Monoclinic Na2SnCd2Te4 from first principles

Na2SnCd2Te4 was built from Rb2SnZn2Te4 (C2/m) by replacing Zn by Cd, then replacing Rb by Na.

Our DFT code relaxed the cell in r2SCAN, with our DFT code's soft PAW datasets, plane waves to 500 eV, Gaussian smearing of 0.02 eV. A copy was also relaxed with the hybrid HSE06 (our DFT code) and PBEsol (our DFT code).

Computing times, on virtual CPUs of a shared AMD EPYC server
Method | k-points | One run
r2SCAN (our DFT code) | 5×3×5 | 76 s on 1 CPU
PBEsol (our DFT code) | 5×3×5 | 49 s on 1 CPU
r2SCAN+SOC (our DFT code) | 5×3×5 | 93 s on 6 CPUs
HSE06 (our DFT code) | 4×2×4 | 54 s on 2 CPUs
One run is the wall time to compute the 9-atom cell from scratch, at fixed geometry with those k-points, plus any analysis of its bands, orbitals and charges, which differs between methods. Semilocal runs correct the energies, forces and stresses of HSE06 (our DFT code) for a coarse k-mesh, and a single run's time leaves them out.

A machine-learned potential finds that this structure, once disturbed, distorts and gains at least 23 meV per atom. Spin-orbit coupling is left out of the properties listed below, though the crystal holds Te. The HSE06 k-mesh is coarse, which can put its gap about 0.05 eV off.

{"space_group": "C2/m (No. 12)", "abc_angstrom": [17.085, 4.507, 8.693], "angles": [90, 118.88, 90], "sites": [["Cd", "4i", 0.3303, 0, 0.0295], ["Na", "4i", 0.1189, 0, 0.5548], ["Sn", "2a", 0, 0, 0], ["Te", "4i", 0.2209, 0, 0.2091], ["Te", "4i", 0.51, 0, 0.272]]}

At 0 K, r2SCAN finds it unstable, with imaginary vibration at the zone centre (down to 44i cm⁻¹), though PBEsol finds no imaginary vibration at the zone centre.

Property | r2SCAN | HSE06 | PBEsol
Band gap (eV) | 0.92 | 1.22 | 0.48
Formation energy (eV/atom) | −0.618 | −0.609 | −0.484
Volume per atom (Å³) | 32.56 | 32.70 | 30.84
Bulk modulus (GPa) | n/a | n/a | 21
Harmonic-mean electron mass (m_e) | 0.249 | 0.236 | 0.252

In r2SCAN the gap is indirect; the valence edge is mainly Te p. Local-orbital PBEsol in the program CP2K has no result, as its relaxation didn't settle in 14 steps.